Relaxed structures: Au4In

One point defect at a time was put into Au4In: Au-on-In antisite; Au vacancy; In-on-Au antisite. The perfect cell has 30 atoms. Its lattice was held, and the atoms relaxed.

Au4In (C2/m), relaxed in r2SCAN:
{"group": "C2/m", "cell": {"a": 9.362, "b": 4.151, "c": 6.62, "beta": 135.0}, "sites": [["Au", "4i", 0.1038, 0.5, 0.8023], ["Au", "4i", 0.1979, 0, 0.594], ["In", "2a", 0, 0, 0]]}

Au4In (C2/m), relaxed in PBEsol:
{"group": "C2/m", "cell": {"a": 9.278, "b": 4.115, "c": 6.56, "beta": 135.0}, "sites": [["Au", "4i", 0.1033, 0.5, 0.8011], ["Au", "4i", 0.1974, 0, 0.5941], ["In", "2a", 0, 0, 0]]}

Au4In (C2/m), relaxed in r2SCAN+D3(BJ)-ATM:
{"group": "C2/m", "cell": {"a": 9.34, "b": 4.129, "c": 6.605, "beta": 135.0}, "sites": [["Au", "4i", 0.1036, 0.5, 0.4055], ["Au", "4i", 0.1987, 0, 0.8022], ["In", "2a", 0, 0, 0]]}

A neutral Au-on-In antisite in Au4In (C2/m), 30-atom cell, relaxed in r2SCAN:
{"group": "C2/m", "cell": {"a": 9.362, "b": 12.452, "c": 9.362, "beta": 90.0}, "sites": [["Au", "2a", 0, 0, 0], ["Au", "4i", 0.0974, 0, 0.2963], ["Au", "4i", 0.1005, 0.5, 0.7994], ["Au", "4i", 0.2013, 0, 0.5997], ["Au", "4i", 0.2029, 0.5, 0.0984], ["Au", "8j", 0.098, 0.3346, 0.2979], ["Au", "8j", 0.1005, 0.1669, 0.7981], ["Au", "8j", 0.2008, 0.1662, 0.0991], ["Au", "8j", 0.2038, 0.3333, 0.6001], ["In", "2d", 0, 0.5, 0.5], ["In", "4g", 0, 0.3319, 0], ["In", "4h", 0, 0.1671, 0.5]]}

A neutral Au-on-In antisite in Au4In (C2/m), 30-atom cell, relaxed in PBEsol:
{"group": "C2/m", "cell": {"a": 9.278, "b": 12.344, "c": 9.278, "beta": 90.0}, "sites": [["Au", "2a", 0, 0, 0], ["Au", "4i", 0.098, 0, 0.2961], ["Au", "4i", 0.1001, 0.5, 0.7993], ["Au", "4i", 0.201, 0, 0.5992], ["Au", "4i", 0.2037, 0.5, 0.0991], ["Au", "8j", 0.0992, 0.3347, 0.2981], ["Au", "8j", 0.1006, 0.1669, 0.7989], ["Au", "8j", 0.2006, 0.1659, 0.0996], ["Au", "8j", 0.2033, 0.3329, 0.6009], ["In", "2d", 0, 0.5, 0.5], ["In", "4g", 0, 0.3324, 0], ["In", "4h", 0, 0.1671, 0.5]]}

A neutral Au vacancy in Au4In (C2/m), 30-atom cell, relaxed in r2SCAN:
29
Lattice="6.193 4.7247 0.0235 6.2585 -4.6373 0.058 0.0615 -0.034 -9.3621" pbc="T T T"
In 0.177 -0.005 -9.299
In 4.095 0.023 -9.273
In 8.363 0.011 -9.297
Au 6.347 -1.929 -8.362
Au 4.134 2.737 -8.394
Au 8.337 2.832 -8.344
Au 6.245 0.936 -7.426
Au 10.443 0.966 -7.398
Au 4.181 -0.906 -6.563
Au 8.351 -0.912 -6.552
Au 6.262 3.79 -6.567
Au 6.346 -2.784 -5.611
Au 4.111 1.882 -5.643
Au 8.324 1.953 -5.539
In 2.107 0.035 -4.802
In 6.249 0.021 -4.648
In 10.415 0.051 -4.62
Au 4.2 -1.887 -3.71
Au 8.339 -1.839 -3.709
Au 6.219 2.808 -3.713
Au 4.169 0.953 -2.766
Au 6.264 -3.713 -2.735
Au 8.313 0.95 -2.722
Au 2.095 -0.908 -1.954
Au 6.211 -0.888 -1.811
Au 10.429 -0.858 -1.784
Au 4.159 -2.747 -0.862
Au 8.327 -2.734 -0.871
Au 6.235 1.949 -0.865

A neutral Au vacancy in Au4In (C2/m), 30-atom cell, relaxed in PBEsol:
29
Lattice="6.1391 4.6821 0.0233 6.2041 -4.5954 0.0575 0.061 -0.0337 -9.2776" pbc="T T T"
In 0.171 0.001 -9.211
In 4.064 0.028 -9.186
In 8.29 0.015 -9.217
Au 6.282 -1.896 -8.288
Au 4.108 2.728 -8.319
Au 8.264 2.796 -8.267
Au 6.197 0.93 -7.361
Au 10.345 0.959 -7.334
Au 4.159 -0.917 -6.499
Au 8.279 -0.922 -6.489
Au 6.194 3.736 -6.503
Au 6.283 -2.766 -5.561
Au 4.083 1.857 -5.592
Au 8.252 1.927 -5.496
In 2.088 0.028 -4.755
In 6.197 0.02 -4.605
In 10.321 0.049 -4.578
Au 4.155 -1.863 -3.671
Au 8.266 -1.824 -3.672
Au 6.174 2.79 -3.675
Au 6.213 -3.672 -2.713
Au 4.129 0.952 -2.743
Au 8.241 0.956 -2.698
Au 2.076 -0.902 -1.908
Au 6.16 -0.881 -1.805
Au 10.334 -0.852 -1.777
Au 4.133 -2.722 -0.864
Au 8.254 -2.697 -0.871
Au 6.171 1.931 -0.867

A neutral In-on-Au antisite in Au4In (C2/m), 30-atom cell, relaxed in r2SCAN:
30
Lattice="6.193 4.7247 0.0235 6.2585 -4.6373 0.058 0.0615 -0.034 -9.3621" pbc="T T T"
Au 6.257 -1.908 -8.381
Au 4.224 2.759 -8.411
Au 8.336 2.901 -8.383
In 2.117 1.03 -7.409
Au 6.294 0.963 -7.423
Au 10.393 0.992 -7.396
Au 4.167 -0.866 -6.568
Au 6.276 3.83 -6.572
Au 8.35 -0.835 -6.521
Au 6.288 -2.749 -5.554
Au 4.168 1.917 -5.585
Au 8.324 1.967 -5.562
In 6.255 0.026 -4.653
In 10.409 0.055 -4.625
In 2.105 -0.066 -4.513
Au 4.21 -1.897 -3.72
Au 8.339 -1.889 -3.694
Au 6.21 2.799 -3.724
Au 4.189 0.931 -2.76
Au 8.313 0.973 -2.768
Au 6.244 -3.736 -2.73
Au 6.303 -0.934 -1.881
Au 10.338 -0.906 -1.854
Au 2.094 -0.931 -1.826
Au 4.137 -2.781 -0.897
Au 6.258 1.915 -0.9
Au 8.326 -2.772 -0.796
In 4.259 -0.005 -0.059
In 8.301 0.062 0.048
In 12.345 0.052 -0.006

A neutral In-on-Au antisite in Au4In (C2/m), 30-atom cell, relaxed in PBEsol:
30
Lattice="6.1391 4.6821 0.0233 6.2041 -4.5954 0.0575 0.061 -0.0337 -9.2776" pbc="T T T"
Au 6.212 -1.885 -8.303
Au 4.178 2.74 -8.333
Au 8.264 2.85 -8.302
Au 6.23 0.956 -7.358
In 2.098 1.003 -7.35
Au 10.312 0.984 -7.331
Au 4.142 -0.878 -6.502
Au 8.278 -0.838 -6.465
Au 6.21 3.776 -6.505
Au 6.23 -2.73 -5.504
Au 4.135 1.895 -5.534
Au 8.252 1.949 -5.518
In 6.206 0.028 -4.608
In 10.313 0.057 -4.582
In 2.087 -0.058 -4.483
Au 4.165 -1.873 -3.677
Au 8.267 -1.867 -3.666
Au 6.163 2.78 -3.681
Au 6.19 -3.693 -2.705
Au 4.152 0.931 -2.736
Au 8.241 0.973 -2.736
Au 6.243 -0.923 -1.864
Au 2.076 -0.922 -1.807
Au 10.253 -0.895 -1.838
Au 4.11 -2.75 -0.894
Au 6.195 1.904 -0.897
Au 8.254 -2.74 -0.814
In 4.213 -0.002 -0.052
In 8.229 0.061 0.047
In 12.246 0.054 0.001

A neutral In-on-Au antisite in Au4In (C2/m), 30-atom cell, relaxed in r2SCAN+D3(BJ)-ATM:
30
Lattice="6.1604 4.7135 0.0234 6.2257 -4.6265 0.0577 0.0614 -0.0339 -9.34" pbc="T T T"
Au 6.226 -1.901 -8.362
Au 4.2 2.755 -8.392
Au 8.293 2.895 -8.365
In 2.106 1.023 -7.392
Au 6.261 0.959 -7.409
Au 10.338 0.988 -7.383
Au 4.146 -0.865 -6.55
Au 6.242 3.819 -6.553
Au 8.307 -0.838 -6.504
Au 4.149 1.91 -5.571
Au 6.252 -2.745 -5.54
Au 8.281 1.957 -5.549
In 6.223 0.026 -4.64
In 10.353 0.055 -4.613
In 2.095 -0.064 -4.51
Au 4.187 -1.89 -3.711
Au 8.296 -1.883 -3.687
Au 6.178 2.794 -3.715
Au 4.165 0.929 -2.754
Au 8.269 0.969 -2.761
Au 6.214 -3.727 -2.724
Au 6.268 -0.93 -1.874
Au 2.083 -0.929 -1.826
Au 10.286 -0.902 -1.848
Au 4.117 -2.773 -0.895
Au 6.224 1.912 -0.898
Au 8.283 -2.766 -0.795
In 4.233 -0.003 -0.057
In 8.257 0.061 0.047
In 12.284 0.054 -0.004
